Trigonal Co2Ni2PbGe from first principles

This crystal was derived from Co2Ni2SiGe (P3m1; itself made from Co2Ge by substitution) by replacing Si by Pb.

How was it computed?
PBEsol: plane-wave DFT (VASP), gave the structure

Computing times, on virtual CPUs of a shared server
Method | k-points | One run
PBEsol (VASP) | 12×12×8 | 54 s on 4 CPUs
TPSS (VASP) | 12×12×8 | 9.7 min on 4 CPUs
One run is the wall time to compute the 6-atom cell from scratch, at fixed geometry with those k-points, plus any analysis of its bands, orbitals and charges, which differs between methods.

A machine-learned potential finds that this structure, once disturbed, distorts and gains at least 34 meV per atom. The density of states is a broadened average over interpolated bands, and can be 20% or more from the value at the Fermi level itself. The properties listed below are for a state with no moment on Co or Ni.

Where are the atoms?
The crystal is trigonal, P3m1 (No. 156), with a = 4.022 Å, c = 5.553 Å. Its sites are Pb 1c (2/3, 1/3, 0.808); Co 1c (2/3, 1/3, 0.305), 1a (0, 0, 0.069); Ni 1a (0, 0, 0.500), 1b (1/3, 2/3, 0.613); Ge 1b (1/3, 2/3, 0.204).

What does the calculation predict?
Property | PBEsol
Formation energy (eV/atom) | 0.083
Volume per atom (Å³) | 12.97
Density of states at E_F (states/eV per atom) | 0.93

It has no band gap in PBEsol, and the states at the Fermi level are mainly Co d and Ni d. The machine-learned potential SevenNet-l3i5 has no result, as it relaxes the crystal to another structure.

What is known of its stability?
In PBEsol it is unstable against its elements.